Relaxed structures: ScPb2TaO6

In ScPb2TaO6, every O atom was replaced by S or Se. Each began in the structure of ScPb2TaO6, and the atoms and the lattice relaxed within its symmetry.

ScPb2TaS6 (Fm-3m), unstable to distortion according to a learned potential, relaxed in PBE (GPAW):
{"group": "Fm-3m", "cell": {"a": 9.809}, "sites": [["Pb", "8c", 0.25, 0.25, 0.25], ["S", "24e", 0, 0, 0.254], ["Sc", "4a", 0, 0, 0], ["Ta", "4b", 0, 0, 0.5]]}
